Cd4Zn2S3Se3 (P3m1)

The starting structure is that of CdSe (P6_3mc), with 1/3 of the Cd replaced by Zn and 1/2 of the Se replaced by S in one ordered arrangement.

PBE: plane-wave DFT (VASP), gave the structure
HSE06@PBE: hybrid DFT (GPAW), at the PBE geometry
PET-OMAD-S: machine-learned potential, relaxed for itself
RPBE: plane-wave DFT (GPAW), at the PBE geometry

Computing times, on virtual CPUs of a shared server
Method | k-points | One run
PBE (VASP) | 7×7×1 | not given
RPBE (GPAW) | 7×7×1 | 1.9 min on 2 CPUs
HSE06@PBE (GPAW) | 4×4×1 | 1.8 min on 4 CPUs
PET-OMAD-S | n/a | under 1 s on 1 CPU
One run is the wall time to compute the 12-atom cell from scratch, at fixed geometry with those k-points, plus any analysis of its bands, orbitals and charges, which differs between methods.

The formation energy's elemental references include the S8 molecule.

Band gap (eV): PBE gives 0.59, HSE06@PBE gives 1.41, RPBE gives 0.76
Formation energy (eV/atom): PBE gives −0.635, PET-OMAD-S gives −0.617
Volume per atom (Å³): PBE gives 25.86, PET-OMAD-S gives 24.48
Bulk modulus (GPa): PET-OMAD-S gives 58
Harmonic-mean electron mass (m_e): PBE gives 0.093
Harmonic-mean hole mass (m_e): PBE gives 0.31

In PBE the gap is direct; the valence edge is mainly Se p.

At 0 K, PET-OMAD-S finds no imaginary vibration in a supercell of 48 atoms.

Trigonal, P3m1 (No. 156), with a = 4.168 Å, c = 20.631 Å
S 1b (1/3, 2/3, 0.6244), 1b (1/3, 2/3, 0.9586), 1a (0, 0, 0.7910)
Zn 1b (1/3, 2/3, 0.5102), 1a (0, 0, 0.9898)
Se 1b (1/3, 2/3, 0.2906), 1a (0, 0, 0.1100), 1a (0, 0, 0.4722)
Cd 1b (1/3, 2/3, 0.1615), 1a (0, 0, 0.3426), 1a (0, 0, 0.6668), 1b (1/3, 2/3, 0.8340)